Orthorhombic Ca2Ir2In from first principles

The starting structure is a calculated one from the Alexandria database (agm002369066).

How was it computed?
We optimised the atoms and lattice with plane-wave r2SCAN in VASP, keeping the symmetry. For comparison we relaxed it with PBEsol (VASP) and the machine-learned potential PET-OMAD-S.

Computing times, on virtual CPUs of a shared Intel Xeon server
Method | k-points | One run
r2SCAN (VASP) | 10×10×10 | not given
r2SCAN (GPAW) | 10×10×10 | 4.6 min on 8 CPUs
PBEsol (VASP) | 10×10×10 | not given
SCAN (VASP) | 10×10×10 | not given
PET-OMAD-S | n/a | under 1 s on 1 CPU
One run is the wall time to compute the 5-atom cell from scratch, at fixed geometry with those k-points, plus any analysis of its bands, orbitals and charges, which differs between methods.

The density of states is a broadened average over interpolated bands, and can be 20% or more from the value at the Fermi level itself.

Where are the atoms?
{"space_group": "Immm (No. 71)", "abc_angstrom": [4.301, 5.841, 8.796], "angles": [90, 90, 90], "sites": [["Ca", "4i", 0, 0, 0.2963], ["In", "2b", 0.5, 0, 0], ["Ir", "4g", 0, 0.2864, 0]]}

What does the calculation predict?
Formation energy (eV/atom): r2SCAN gives −0.560, PBEsol gives −0.428, PET-OMAD-S gives −0.425
Volume per atom (Å³): r2SCAN gives 22.10, PBEsol gives 21.54, PET-OMAD-S gives 21.58
Bulk modulus (GPa): PET-OMAD-S gives 88
Density of states within 0.4 eV of E_F (states/eV per atom): r2SCAN gives 0.46, PBEsol gives 0.50

It has no band gap in r2SCAN, and the states at the Fermi level are mainly Ir d.

What is known of its stability?
At 0 K, PET-OMAD-S finds no imaginary vibration in a supercell of 40 atoms.